Relaxed structures: CoPO4

The amount of Ni in CoPO4 was varied, by putting it in place of one Co atom in cells of 48 and 24 atoms. In each cell the atoms and the lattice relaxed.

CoPO4 (Pnma), spin-polarized, not the ground state, relaxed in HISS:
{"group": "Pnma", "cell": {"a": 9.562, "b": 5.818, "c": 4.786}, "sites": [["Co", "4c", 0.2316, 0.75, 0.9547], ["O", "4c", 0.0633, 0.75, 0.1464], ["O", "4c", 0.1239, 0.25, 0.2049], ["O", "8d", 0.1638, 0.0461, 0.7441], ["P", "4c", 0.0936, 0.25, 0.8945]]}

Ni substituting for Co in CoPO4 (Pnma), 12.5% Ni, spin-polarized, not the ground state, relaxed in HSE06:
48
Lattice="0.0003 5.854 4.8014 0.0003 -5.854 4.8014 9.5756 0 0.0007" pbc="T T T"
O 3.23 -0.27 1.174
O 7.998 -0.274 1.209
O 5.96 1.47 1.401
O 5.404 -1.464 1.72
P 3.892 -1.464 1.909
Co 2.572 1.466 2.187
Co 7.033 -1.464 2.612
P 5.687 1.503 2.895
O 4.181 1.481 3.117
O 3.597 -1.464 3.402
O 6.376 -3.255 3.631
O 1.564 -3.193 3.566
O 1.564 0.266 3.566
O 6.376 0.328 3.631
O 1.579 2.657 3.563
O 6.343 2.724 3.609
O 8.412 4.391 3.751
O 8.36 -1.464 3.852
O 8.97 -4.397 4.093
O 8.97 1.47 4.093
P 0.906 -4.392 4.288
P 0.906 1.465 4.288
Co 2.203 -1.464 4.61
Co 2.238 4.391 4.584
Co 7.375 -4.353 5.031
Co 7.375 1.426 5.031
P 8.653 4.391 5.261
P 8.643 -1.464 5.362
O 0.592 4.391 5.45
O 0.591 -1.464 5.521
O 1.191 -4.394 5.784
O 1.191 1.467 5.784
O 3.237 -2.657 5.972
O 3.237 -0.27 5.972
O 3.23 3.197 5.975
O 7.998 3.201 6.011
O 7.996 -2.672 6.063
O 7.996 -0.255 6.063
O 5.96 1.457 6.202
O 5.426 -1.464 6.446
P 3.917 -1.464 6.692
Co 2.572 1.461 6.988
Ni 6.897 -1.464 7.54
P 5.687 1.424 7.697
O 4.182 1.446 7.919
O 3.641 -1.464 8.192
O 6.343 0.203 8.41
O 1.579 0.27 8.364

Ni substituting for Co in CoPO4 (Pnma), 12.5% Ni, spin-polarized, not the ground state, relaxed in r2SCAN:
48
Lattice="0.0036 5.8124 4.8025 0.0036 -5.8124 4.8025 9.5484 0 0.0072" pbc="T T T"
O 3.249 -0.251 1.141
O 8.002 -0.256 1.248
O 5.926 1.46 1.441
O 5.423 -1.453 1.685
P 3.907 -1.453 1.869
Co 2.551 1.456 2.155
Co 7.027 -1.453 2.653
P 5.647 1.483 2.94
O 4.138 1.473 3.153
O 3.608 -1.453 3.367
O 1.537 -3.152 3.532
O 1.537 0.246 3.532
O 1.544 2.654 3.529
O 6.326 -3.202 3.669
O 6.326 0.296 3.669
O 6.31 2.705 3.655
O 8.43 4.359 3.789
O 8.352 -1.453 3.902
O 8.914 -4.352 4.073
O 8.914 1.446 4.073
P 0.882 -4.358 4.25
P 0.882 1.452 4.25
Co 2.22 -1.453 4.581
Co 2.244 4.359 4.556
Co 7.334 -4.34 5.059
Co 7.334 1.434 5.059
P 8.655 4.359 5.302
P 8.646 -1.453 5.415
O 0.626 4.359 5.491
O 0.625 -1.453 5.553
O 1.176 -4.361 5.751
O 1.176 1.454 5.751
O 3.26 -2.655 5.941
O 3.26 -0.252 5.941
O 3.253 3.157 5.943
O 8.003 -2.666 6.118
O 8.003 -0.24 6.118
O 8.006 3.162 6.05
O 5.93 1.446 6.243
O 5.447 -1.453 6.422
P 3.935 -1.453 6.658
Co 2.555 1.45 6.958
Ni 6.909 -1.453 7.556
P 5.651 1.423 7.743
O 4.141 1.433 7.956
O 3.649 -1.453 8.162
O 1.548 0.252 8.332
O 6.314 0.202 8.457

Ni substituting for Co in CoPO4 (Pnma), 12.5% Ni, spin-polarized, not the ground state, relaxed in r2SCAN+rVV10:
48
Lattice="0.0024 5.7412 4.772 0.0024 -5.7412 4.772 9.4948 0 0.0048" pbc="T T T"
O 3.258 -0.231 1.087
O 7.985 -0.236 1.283
O 5.873 1.442 1.465
O 5.429 -1.435 1.636
P 3.915 -1.435 1.813
Co 2.528 1.438 2.105
Co 6.995 -1.435 2.672
P 5.585 1.46 2.963
O 4.076 1.454 3.166
O 3.609 -1.435 3.31
O 1.499 -3.093 3.463
O 1.499 0.223 3.463
O 1.504 2.635 3.459
O 6.257 -3.138 3.688
O 6.257 0.267 3.688
O 6.25 2.681 3.679
O 8.399 4.306 3.796
O 8.325 -1.435 3.914
O 8.824 -4.294 4.012
O 8.824 1.423 4.012
P 0.845 -4.301 4.18
P 0.845 1.431 4.18
Co 2.217 -1.435 4.514
Co 2.237 4.306 4.491
Co 7.28 -4.292 5.059
Co 7.28 1.421 5.059
P 8.632 4.306 5.306
P 8.629 -1.435 5.423
O 0.657 4.306 5.488
O 0.66 -1.435 5.554
O 1.149 -4.306 5.678
O 1.149 1.435 5.678
O 3.271 -2.639 5.857
O 3.271 -0.232 5.857
O 3.26 3.102 5.859
O 7.984 -2.649 6.129
O 7.984 -0.222 6.129
O 7.988 3.107 6.056
O 5.875 1.429 6.237
O 5.456 -1.435 6.355
P 3.942 -1.435 6.576
Co 2.531 1.432 6.877
Ni 6.887 -1.435 7.526
P 5.588 1.41 7.735
O 4.078 1.416 7.938
O 3.644 -1.435 8.076
O 1.507 0.235 8.231
O 6.253 0.19 8.451

Ni substituting for Co in CoPO4 (Pnma), 12.5% Ni, spin-polarized, not the ground state, relaxed in HISS:
48
Lattice="-0.001 5.7887 4.767 -0.001 -5.7887 4.767 9.5425 0 -0.0019" pbc="T T T"
O 3.216 -0.263 1.161
O 7.969 -0.267 1.202
O 5.932 1.452 1.392
O 5.386 -1.447 1.699
P 3.886 -1.447 1.89
Co 2.567 1.448 2.16
Co 7.002 -1.447 2.605
P 5.659 1.481 2.876
O 4.165 1.462 3.099
O 3.589 -1.447 3.371
O 1.558 -3.153 3.539
O 1.558 0.258 3.539
O 1.574 2.631 3.534
O 6.352 -3.208 3.604
O 6.352 0.313 3.604
O 6.322 2.692 3.582
O 8.369 4.341 3.728
O 8.339 -1.447 3.827
O 8.936 -4.35 4.055
O 8.936 1.456 4.055
P 0.893 -4.343 4.254
P 0.893 1.449 4.254
Co 2.222 4.341 4.537
Co 2.192 -1.447 4.565
Co 7.35 -4.307 5.003
Co 7.35 1.413 5.003
P 8.627 4.341 5.226
P 8.623 -1.447 5.325
O 0.587 4.341 5.412
O 0.592 -1.447 5.49
O 1.18 -4.344 5.739
O 1.18 1.449 5.739
O 3.229 -2.631 5.926
O 3.229 -0.263 5.926
O 3.215 3.157 5.928
O 7.966 -2.645 6.02
O 7.966 -0.25 6.02
O 7.968 3.161 5.969
O 5.931 1.443 6.159
O 5.413 -1.447 6.406
P 3.912 -1.447 6.642
Co 2.567 1.447 6.927
Ni 6.874 -1.447 7.485
P 5.658 1.414 7.643
O 4.164 1.433 7.866
O 3.632 -1.447 8.129
O 6.321 0.202 8.349
O 1.573 0.264 8.301

Ni substituting for Co in CoPO4 (Pnma), 25% Ni, spin-polarized, not the ground state, relaxed in HSE06:
24
Lattice="-0.0035 0 -4.7731 0 -5.7979 0 -9.5662 0 -0.0068" pbc="T T T"
Co -2.187 -4.348 -4.529
P -0.949 -1.449 -4.251
O -8.988 -1.449 -4.101
O -8.384 -4.348 -3.81
O -6.323 -2.641 -3.625
O -6.323 -0.258 -3.625
O -1.588 -2.65 -3.526
O -1.588 -0.249 -3.526
O -3.637 -4.348 -3.394
O -4.137 -1.449 -3.138
P -5.644 -1.449 -2.896
Co -6.993 -4.348 -2.619
Ni -2.663 -1.449 -2.037
P -3.895 -4.348 -1.902
O -5.393 -4.348 -1.653
O -5.928 -1.449 -1.401
O -7.999 -5.543 -1.253
O -7.999 -3.154 -1.253
O -3.212 -5.548 -1.175
O -3.212 -3.149 -1.175
O -1.166 -1.449 -1.002
O -0.609 -4.348 -0.723
P -8.666 -4.348 -0.532
Co -7.355 -1.449 -0.213

Ni substituting for Co in CoPO4 (Pnma), 25% Ni, spin-polarized, not the ground state, relaxed in PBEsol:
24
Lattice="-0.0023 0 -4.7568 0 -5.7263 0 -9.6299 0 -0.0043" pbc="T T T"
Co -2.251 -4.295 -4.587
P -0.96 -1.432 -4.3
O -9.069 -1.432 -4.056
O -8.492 -4.295 -3.731
O -6.396 -2.628 -3.561
O -1.644 -2.632 -3.569
O -6.396 -0.235 -3.561
O -1.644 -0.231 -3.569
O -3.712 -4.295 -3.421
O -4.173 -1.432 -3.172
P -5.672 -1.432 -2.842
Co -7.05 -4.295 -2.561
Ni -2.651 -1.432 -2.104
P -3.925 -4.295 -1.92
O -5.413 -4.295 -1.592
O -5.907 -1.432 -1.335
O -8.011 -5.494 -1.194
O -3.19 -5.496 -1.194
O -8.011 -3.096 -1.194
O -3.19 -3.093 -1.194
O -1.118 -1.432 -1.076
O -0.599 -4.295 -0.756
P -8.729 -4.295 -0.482
Co -7.386 -1.432 -0.165

Ni substituting for Co in CoPO4 (Pnma), 25% Ni, spin-polarized, not the ground state, relaxed in r2SCAN:
24
Lattice="-0.0103 0 -4.7711 0 -5.7709 0 -9.5364 0 -0.0205" pbc="T T T"
Co -2.215 -4.328 -4.518
P -0.933 -1.443 -4.223
O -8.938 -1.443 -4.078
O -8.379 -4.328 -3.848
O -6.283 -2.643 -3.66
O -6.283 -0.243 -3.66
O -1.57 -2.647 -3.491
O -1.57 -0.239 -3.491
O -3.65 -4.328 -3.366
O -4.096 -1.443 -3.18
P -5.607 -1.443 -2.939
Co -6.988 -4.328 -2.655
Ni -2.636 -1.443 -2.036
P -3.911 -4.328 -1.868
O -5.413 -4.328 -1.627
O -5.892 -1.443 -1.438
O -8 -5.532 -1.293
O -8 -3.125 -1.293
O -3.227 -5.534 -1.146
O -3.227 -3.122 -1.146
O -1.129 -1.443 -0.977
O -0.64 -4.328 -0.742
P -8.661 -4.328 -0.576
Co -7.315 -1.443 -0.248

Ni substituting for Co in CoPO4 (Pnma), 25% Ni, spin-polarized, not the ground state, relaxed in r2SCAN+rVV10:
24
Lattice="-0.0077 0 -4.7402 0 -5.7111 0 -9.4823 0 -0.0153" pbc="T T T"
Co -2.211 -4.283 -4.457
P -0.899 -1.428 -4.159
O -8.851 -1.428 -4.016
O -8.347 -4.283 -3.851
O -6.218 -2.63 -3.674
O -6.218 -0.226 -3.674
O -1.534 -2.633 -3.422
O -1.534 -0.223 -3.422
O -3.647 -4.283 -3.311
O -4.034 -1.428 -3.181
P -5.546 -1.428 -2.952
Co -6.954 -4.283 -2.666
Ni -2.604 -1.428 -2.005
P -3.914 -4.283 -1.815
O -5.416 -4.283 -1.581
O -5.84 -1.428 -1.454
O -7.981 -5.489 -1.324
O -7.981 -3.078 -1.324
O -3.233 -5.492 -1.095
O -3.233 -3.075 -1.095
O -1.106 -1.428 -0.94
O -0.673 -4.283 -0.769
P -8.641 -4.283 -0.608
Co -7.267 -1.428 -0.273

Ni substituting for Co in CoPO4 (Pnma), 25% Ni, spin-polarized, not the ground state, relaxed in HISS:
24
Lattice="-0.0004 0 -4.7392 0 -5.7412 0 -9.5288 0 -0.0005" pbc="T T T"
Co -2.174 -4.306 -4.486
P -0.935 -1.435 -4.217
O -8.95 -1.435 -4.064
O -8.353 -4.306 -3.781
O -6.292 -2.617 -3.597
O -6.292 -0.254 -3.597
O -1.581 -2.626 -3.498
O -1.581 -0.245 -3.498
O -3.627 -4.306 -3.365
O -4.111 -1.435 -3.104
P -5.612 -1.435 -2.873
Co -6.959 -4.306 -2.603
Ni -2.65 -1.435 -2.017
P -3.884 -4.306 -1.882
O -5.371 -4.306 -1.635
O -5.899 -1.435 -1.39
O -7.966 -5.491 -1.241
O -3.197 -5.498 -1.165
O -7.966 -3.12 -1.241
O -3.197 -3.114 -1.165
O -1.174 -1.435 -0.99
O -0.61 -4.306 -0.724
P -8.641 -4.306 -0.525
Co -7.329 -1.435 -0.218
